Relaxed structures: MgF2

Biaxial strain was applied to MgF2 in the (001) plane. Positive strain is tensile. The atoms and the rest of the lattice relaxed, so that the only stress is the imposed one.

MgF2 (P42/mnm), -1.2% biaxial strain in the (001) plane, relaxed in PBEsol (VASP):
{"group": "P4_2/mnm", "cell": {"a": 4.57, "c": 3.08}, "sites": [["F", "4f", 0.1965, 0.8035, 0.5], ["Mg", "2a", 0, 0, 0]]}

MgF2 (P42/mnm), -2.4% biaxial strain in the (001) plane, relaxed in PBEsol (VASP):
{"group": "P4_2/mnm", "cell": {"a": 4.514, "c": 3.106}, "sites": [["F", "4f", 0.196, 0.804, 0.5], ["Mg", "2a", 0, 0, 0]]}

MgF2 (P42/mnm), -3.6% biaxial strain in the (001) plane, relaxed in PBEsol (VASP):
{"group": "P4_2/mnm", "cell": {"a": 4.459, "c": 3.135}, "sites": [["F", "4f", 0.1954, 0.8046, 0.5], ["Mg", "2a", 0, 0, 0]]}

MgF2 (P42/mnm), -3.6% biaxial strain in the (001) plane, other dimensions held, relaxed in PBEsol (VASP):
{"group": "P4_2/mnm", "cell": {"a": 4.459, "c": 3.055}, "sites": [["F", "4f", 0.1965, 0.8035, 0.5], ["Mg", "2a", 0, 0, 0]]}
